Relaxed structures: SiGe

In SiGe, every Ge atom was replaced by Ti, Ga, In or Pb. Each began in the structure of SiGe, and the atoms and the lattice relaxed within its symmetry.

SiGa (I-4m2), unstable to distortion according to a learned potential, relaxed in PBE (GPAW):
{"group": "I-4m2", "cell": {"a": 5.053, "c": 2.731}, "sites": [["Ga", "2c", 0, 0.5, 0.25], ["Si", "2a", 0, 0, 0]]}

SiPb (I-4m2), unstable to distortion according to a learned potential, relaxed in PBE (GPAW):
{"group": "I-4m2", "cell": {"a": 5.583, "c": 3.149}, "sites": [["Pb", "2c", 0, 0.5, 0.25], ["Si", "2a", 0, 0, 0]]}
